V2Mn4GeSi (P4/mmm)

This crystal was modelled from V2Mn4GeSi (P4/mmm) by rearranging the Si and V atoms into a pattern of space group P4/mmm.

We optimised the atoms and lattice with plane-wave PBEsol in our DFT code, keeping the symmetry. For comparison we relaxed it with the hybrid HSE06 (our DFT code) and the machine-learned potential PET-OMat-S.

Computing times, on virtual CPUs of a shared AMD EPYC server
Method | k-points | One run
PBEsol (our DFT code) | 9×9×7 | 30 s on 1 CPU
r2SCAN (our DFT code) | 9×9×7 | 27 s on 1 CPU
HSE12 (our DFT code) | 7×7×6 | 58 s on 4 CPUs
HSE06 (our DFT code) | 7×7×6 | 40 s on 4 CPUs
RPA@r2SCAN (VASP) | n/a | not given
PET-OMat-S | n/a | under 1 s on 1 CPU
One run is the wall time to compute the 8-atom cell from scratch, at fixed geometry with those k-points, plus any analysis of its bands, orbitals and charges, which differs between methods. The RPA's time for a cell covers about twenty starts of its program, on the primitive cell and several k-meshes, which count as one run.

The properties listed below are for a state with no moment on Mn. The formation energy's elemental references include antiferromagnetic fcc Mn. HSE06 tends to make a metal's bands too wide and its moments too large, so a GGA is often nearer to measurement. The density of states is a broadened average over interpolated bands, and can be 20% or more from the value at the Fermi level itself.

The crystal is tetragonal (P4/mmm). Its primitive cell in fractional coordinates:
a, b, c = 4.064, 4.064, 5.484 Å; α, β, γ = 90°, 90°, 90°
V 0.5 0.5 0
V 0 0 0
Si 0.5 0.5 0.5
Mn 0 0.5 0.2513
Mn 0 0.5 0.7487
Mn 0.5 0 0.2513
Mn 0.5 0 0.7487
Ge 0 0 0.5

Formation energy (eV/atom): PBEsol gives −0.354, HSE06 gives 0.529, PET-OMat-S gives −0.308
Volume per atom (Å³): PBEsol gives 11.32, HSE06 gives 11.26, PET-OMat-S gives 11.81
Bulk modulus (GPa): PBEsol gives 254, HSE06 gives 262, PET-OMat-S gives 191
Density of states at E_F (states/eV per atom): PBEsol gives 0.86, HSE06 gives 0.58
Shear modulus (GPa): PBEsol gives 121, HSE06 gives 126, PET-OMat-S gives 95
Debye temperature from elasticity (K): PBEsol gives 585, HSE06 gives 596, PET-OMat-S gives 521

It has no band gap in PBEsol, and the states at the Fermi level are mainly Mn d. It has none in HSE12 or HSE06 either. The hybrid HSE12 in our DFT code disagrees on the shear modulus, giving 59 GPa.

At 0 K, PBEsol finds no imaginary vibration at the zone centre. The RPA's numerical error is about 5 meV per atom in a crystal with a clear gap and 15 in one without, or at times three times that, so it doesn't resolve smaller differences. Its formation energies count from magnetic elements whose own energies can be 0.1 to 0.2 eV per atom off. In RPA@r2SCAN (VASP), at the PBEsol geometry and so with some strain energy, this crystal's formation energy from the elements is −0.247 eV/atom.